Monoclinic Sr3Ca3Co2CuAl3 from first principles

This crystal was derived from SrCaCuAl (R3m) by replacing 66.7% of the Cu by Co in an ordered pattern.

Method
The DFT code relaxed the cell in r2SCAN, with the DFT code's soft PAW datasets, plane waves to 500 eV, Gaussian smearing of 0.1 eV. A copy was also relaxed with the hybrid HSE12, PBEsol and the machine-learned potential SevenNet-0.

Computing times, on virtual CPUs of a shared AMD EPYC server
Method | k-points | One run
r2SCAN | 7×7×6 | 3.2 min on 2 CPUs
PBEsol | 7×7×6 | 3.8 min on 1 CPU
r2SCAN (second run) | 7×7×6 | 2.1 min on 2 CPUs
HSE12 | 7×7×6 | 2.9 min on 16 CPUs
SevenNet-0 | n/a | under 1 s on 1 CPU
PBEsol+DMFT (w2dynamics) | 6×6×4 | not given
One run is the wall time to compute the 12-atom cell from scratch, at fixed geometry with those k-points, plus any analysis of its bands, orbitals and charges, which differs between methods. DMFT's k-points and times are for primitive cells, which can have fewer atoms, and one run covers its bands and all the iterations of its loop.

The properties listed below are for a state with no moment on Co. HSE12 tends to make a metal's bands too wide and its moments too large, so a GGA is often nearer to measurement. HSE12 is a refit of the screened hybrid HSE06, with more exact exchange. The density of states is a broadened average over interpolated bands, and can be 20% or more from the value at the Fermi level itself.

Structure
The crystal is monoclinic (Cm). Its primitive cell in fractional coordinates:
a, b, c = 7.28, 7.28, 8.283 Å; α, β, γ = 98.41°, 98.41°, 120°
Al 0.7608 0.7495 0.2831
Al 0.1066 0.44 0.2846
Al 0.4161 0.0942 0.2831
Ca 0.5076 0.8409 0.5317
Ca 0.8429 0.5133 0.5302
Ca 0.18 0.1762 0.5302
Co 0.0938 0.7606 0.2818
Co 0.4272 0.4272 0.2818
Cu 0.7618 0.0951 0.2852
Sr 0.0046 0.0023 0.0043
Sr 0.3311 0.6645 0.0044
Sr 0.669 0.3379 0.0043

Stability
At 0 K, r2SCAN finds no imaginary vibration at the zone centre.

Properties
Formation energy (eV/atom): r2SCAN gives −0.034, PBEsol gives −0.067, SevenNet-0 gives −0.131
Volume per atom (Å³): r2SCAN gives 30.29, HSE12 gives 30.38, PBEsol gives 29.04, SevenNet-0 gives 30.05
Bulk modulus (GPa): PBEsol gives 27, SevenNet-0 gives 22
Density of states within 0.4 eV of E_F (states/eV per atom): r2SCAN gives 0.82, HSE12 gives 0.56, PBEsol gives 0.87
Shear modulus (GPa): PBEsol gives 10, SevenNet-0 gives 8
Debye temperature from elasticity (K): PBEsol gives 193, SevenNet-0 gives 172

It has no band gap in r2SCAN. It has none in HSE12 either. Dynamical mean-field theory (PBEsol+DMFT in w2dynamics; U = 7.3 eV and J = 0.88 eV on Co d) describes the paramagnet at 600 K. Such results depend on U and J. The paramagnet is a Fermi liquid. It has a mass enhancement of 1.1 and no large unscreened d moment.